Relaxed structures: TiTaCSi

In TiTaCSi, every Ti atom was replaced by V, Zr, Nb or Hf. Each began in the structure of TiTaCSi, and the atoms and the lattice relaxed within its symmetry.

VTaCSi (R3m), unstable to distortion according to a learned potential, relaxed in PBEsol (VASP):
{"group": "R3m", "cell": {"a": 3.002, "c": 19.401}, "sites": [["C", "3a", 0, 0, 0.7438], ["Si", "3a", 0, 0, 0.2546], ["Ta", "3a", 0, 0, 0.4766], ["V", "3a", 0, 0, 0.025]]}

ZrTaCSi (R3m), held on the lattice of TiTaCSi, relaxed in r2SCAN (VASP):
{"group": "R3m", "cell": {"a": 3.07, "c": 19.895}, "sites": [["C", "3a", 0, 0, 0.2459], ["Si", "3a", 0, 0, 0.754], ["Ta", "3a", 0, 0, 0.5198], ["Zr", "3a", 0, 0, 0.9802]]}

ZrTaCSi (R3m), held on the lattice of TiTaCSi, relaxed in PBEsol (VASP):
{"group": "R3m", "cell": {"a": 3.045, "c": 19.841}, "sites": [["C", "3a", 0, 0, 0.2463], ["Si", "3a", 0, 0, 0.7536], ["Ta", "3a", 0, 0, 0.5199], ["Zr", "3a", 0, 0, 0.9802]]}
